Computed properties of Mn3ZnS4 (Pm-3m)

This crystal was modelled from MnSe (Fm-3m) by replacing Se by S, then replacing 25% of the Mn by Zn in an ordered pattern.

How was it computed?
The geometry is from LDA (420 eV cutoff) under symmetry constraints. Values from the machine-learned potential PET-OMat-S follow a separate relaxation.

Computing times, on virtual CPUs of a shared Intel Xeon (Granite Rapids) server
Method | k-points | One run
LDA | 7×7×7 | 41 s on 1 CPU
PET-OMat-S | n/a | under 1 s on 1 CPU
One run is the wall time to compute the 8-atom cell from scratch, at fixed geometry with those k-points, plus any analysis of its bands, orbitals and charges, which differs between methods.

The density of states is a broadened average over interpolated bands, and can be 20% or more from the value at the Fermi level itself. The formation energy's elemental references include antiferromagnetic fcc Mn and the S8 molecule. Bulk Mn3ZnS4 was computed with parallel spins. At its relaxed geometry under LDA, the lower of two antiparallel starts ends about 30 meV per magnetic atom higher, and no other order was tried.

What does the calculation predict?
Formation energy (eV/atom): LDA gives −0.438, PET-OMat-S gives −0.512
Spin moment per atom (μB): LDA gives 1.43
Volume per atom (Å³): LDA gives 14.44, PET-OMat-S gives 16.85
Bulk modulus (GPa): LDA gives 94, PET-OMat-S gives 45
Density of states within 0.4 eV of E_F (states/eV per atom): LDA gives 0.62
Shear modulus (GPa): LDA gives 51, PET-OMat-S gives 41
Debye temperature from elasticity (K): LDA gives 426, PET-OMat-S gives 391

It has no band gap in LDA, and the states at the Fermi level are mainly Mn d.

What is known of its stability?
At 0 K, LDA finds no imaginary vibration at the zone centre. Its LDA energy of mixing from MnS and ZnS in the Fm-3m structure is +20 meV/atom.

Where are the atoms?
The crystal is cubic, Pm-3m (No. 221), with a = 4.870 Å. Its sites are Zn 1a (0, 0, 0); Mn 3c (0, 1/2, 1/2); S 1b (1/2, 1/2, 1/2), 3d (0, 0, 1/2).